Relaxed structures: Sc2AlN3

Films of Sc2AlN3 with (100) faces were cut to different thicknesses. Each has the bulk's composition, and bare surfaces. Indices refer to the conventional cell of the ordered crystal (C2/m). On the cubic axes of the simpler crystal in which Al and Sc aren't told apart, (100) is of the type {110}. The in-plane lattice was held at the bulk's, and all atoms relaxed.

The (100) surface of Sc2AlN3 (C2/m), 4.6 Å film, relaxed in PBEsol (VASP):
12
Lattice="8.7327 0 0 0 3.0757 0 0 0 16.2183" pbc="T T F"
Sc 0.285 1.538 6.414
N 2.358 1.538 6.58
N 6.094 1.538 6.652
Al 4.283 1.538 6.913
N 0.057 0 7.807
Sc 2.162 0 8.109
Sc 6.528 0 8.109
N 4.267 0 8.411
Al 0.041 1.538 9.306
N 1.966 1.538 9.638
N 6.963 1.538 9.567
Sc 4.039 1.538 9.804

The (100) surface of Sc2AlN3 (C2/m), 9.2 Å film, relaxed in PBEsol (VASP):
24
Lattice="8.7327 0 0 0 3.0757 0 0 0 20.8058" pbc="T T F"
Sc 0.121 1.538 6.578
N 2.232 1.538 6.568
N 6.248 1.538 6.565
Al 4.317 1.538 6.835
Sc 6.506 0 7.898
N 8.696 0 7.945
Sc 2.182 0 8.024
N 4.311 0 8.055
N 2.04 1.538 9.654
Sc 4.422 1.538 9.7
N 6.616 1.538 9.76
Al 8.639 1.538 9.751
N 8.603 0 11.046
Sc 2.064 0 11.106
Al 6.579 0 11.054
N 4.446 0 11.152
N 2.175 1.538 12.75
Sc 4.304 1.538 12.782
N 6.523 1.538 12.861
Sc 8.713 1.538 12.907
Al 2.169 0 13.971
N 0.239 0 14.24
N 4.254 0 14.238
Sc 6.365 0 14.227

The (100) surface of Sc2AlN3 (C2/m), 13.8 Å film, relaxed in PBEsol (VASP):
36
Lattice="8.7327 0 0 0 3.0757 0 0 0 25.3934" pbc="T T F"
N 6.186 1.538 6.545
Sc 0.177 1.538 6.565
N 2.244 1.538 6.571
Al 4.288 1.538 6.822
Sc 6.506 0 7.866
N 8.701 0 7.933
Sc 2.181 0 8.07
N 4.299 0 8.069
N 2.01 1.538 9.656
Sc 4.456 1.538 9.66
N 6.622 1.538 9.719
Al 8.651 1.538 9.702
N 4.368 0 11.15
Al 6.578 0 11.12
N 8.627 0 11.062
Sc 2.118 0 11.16
N 6.532 1.538 12.604
Sc 4.324 1.538 12.697
Sc 8.691 1.538 12.697
N 2.116 1.538 12.789
N 4.281 0 14.244
Sc 6.53 0 14.234
N 0.022 0 14.331
Al 2.07 0 14.273
N 2.026 1.538 15.674
Sc 4.193 1.538 15.734
N 6.638 1.538 15.737
Al 8.73 1.538 15.691
N 4.349 0 17.324
Sc 6.467 0 17.323
Sc 2.142 0 17.527
N 8.68 0 17.46
Al 4.361 1.538 18.572
N 2.462 1.538 18.849
N 6.405 1.538 18.822
Sc 8.471 1.538 18.829
